Relaxed structures: CdTe

In CdTe, one Te atom in 16 was replaced by Se or Bi. All runs used one cell of 32 atoms, in which the atoms and the lattice relaxed.

Se substituting for Te in CdTe (F-43m), 1 in 16, relaxed in PBEsol:
{"group": "I-43m", "cell": {"a": 12.926}, "sites": [["Cd", "8c", 0.119, 0.119, 0.881], ["Cd", "24g", 0.1247, 0.374, 0.626], ["Se", "2a", 0, 0, 0], ["Te", "6b", 0, 0, 0.5], ["Te", "24g", 0.0002, 0.2481, 0.7519]]}

Bi substituting for Te in CdTe (F-43m), 1 in 16, spin-polarized, relaxed in PBEsol:
{"group": "I-43m", "cell": {"a": 12.992}, "sites": [["Bi", "2a", 0, 0, 0], ["Cd", "8c", 0.125, 0.125, 0.875], ["Cd", "24g", 0.1245, 0.1245, 0.3743], ["Te", "6b", 0, 0, 0.5], ["Te", "24g", 0.0004, 0.2509, 0.7491]]}
